Relaxed structures: Sr4CuAuAs2

The Cu and As atoms of Sr4CuAuAs2 were arranged in different patterns on the sites that they share. All patterns used one cell of 16 atoms with 6 of these sites, and the atoms and the lattice relaxed.

Sr4CuAuAs2 (P4/mmm), P4/mmm order with 100% unlike pairs, relaxed in r2SCAN (VASP):
{"group": "P4/mmm", "cell": {"a": 5.36, "c": 7.574}, "sites": [["As", "1b", 0, 0, 0.5], ["As", "1c", 0.5, 0.5, 0], ["Au", "1d", 0.5, 0.5, 0.5], ["Cu", "1a", 0, 0, 0], ["Sr", "4i", 0, 0.5, 0.2494]]}

Sr4CuAuAs2 (P4/mmm), P4/mmm order with 100% unlike pairs, relaxed in PBEsol (VASP):
{"group": "P4/mmm", "cell": {"a": 5.29, "c": 7.472}, "sites": [["As", "1b", 0, 0, 0.5], ["As", "1c", 0.5, 0.5, 0], ["Au", "1d", 0.5, 0.5, 0.5], ["Cu", "1a", 0, 0, 0], ["Sr", "4i", 0, 0.5, 0.2492]]}

Sr4CuAuAs2 (P4/mmm), P4/mmm order with 67% unlike pairs, relaxed in r2SCAN (VASP):
{"group": "P4/mmm", "cell": {"a": 5.324, "c": 7.704}, "sites": [["As", "1a", 0, 0, 0], ["As", "1b", 0, 0, 0.5], ["Au", "1d", 0.5, 0.5, 0.5], ["Cu", "1c", 0.5, 0.5, 0], ["Sr", "4i", 0, 0.5, 0.2508]]}

Sr4CuAuAs2 (P4/mmm), P4/mmm order with 67% unlike pairs, relaxed in PBEsol (VASP):
{"group": "P4/mmm", "cell": {"a": 5.272, "c": 7.56}, "sites": [["As", "1a", 0, 0, 0], ["As", "1b", 0, 0, 0.5], ["Au", "1d", 0.5, 0.5, 0.5], ["Cu", "1c", 0.5, 0.5, 0], ["Sr", "4i", 0, 0.5, 0.2503]]}

Sr4CuAuAs2 (I4mm), relaxed in PBEsol (VASP):
{"group": "I4mm", "cell": {"a": 7.541, "c": 14.95}, "sites": [["As", "2a", 0, 0, 0.491], ["As", "2a", 0, 0, 0.7619], ["As", "4b", 0, 0.5, 0.4992], ["Au", "4b", 0, 0.5, 0.2477], ["Cu", "2a", 0, 0, 0.0413], ["Cu", "2a", 0, 0, 0.2169], ["Sr", "8c", 0.236, 0.236, 0.6224], ["Sr", "8c", 0.2487, 0.2487, 0.3764]]}

Sr4CuAuAs2 (P4/mmm), P4/mmm order with 33% unlike pairs, relaxed in r2SCAN (VASP):
{"group": "P4/mmm", "cell": {"a": 5.384, "c": 7.607}, "sites": [["As", "1a", 0, 0, 0], ["As", "1c", 0.5, 0.5, 0], ["Au", "1d", 0.5, 0.5, 0.5], ["Cu", "1b", 0, 0, 0.5], ["Sr", "4i", 0, 0.5, 0.2353]]}

Sr4CuAuAs2 (P4/mmm), P4/mmm order with 33% unlike pairs, relaxed in PBEsol (VASP):
{"group": "P4/mmm", "cell": {"a": 5.302, "c": 7.513}, "sites": [["As", "1a", 0, 0, 0], ["As", "1c", 0.5, 0.5, 0], ["Au", "1d", 0.5, 0.5, 0.5], ["Cu", "1b", 0, 0, 0.5], ["Sr", "4i", 0, 0.5, 0.2398]]}
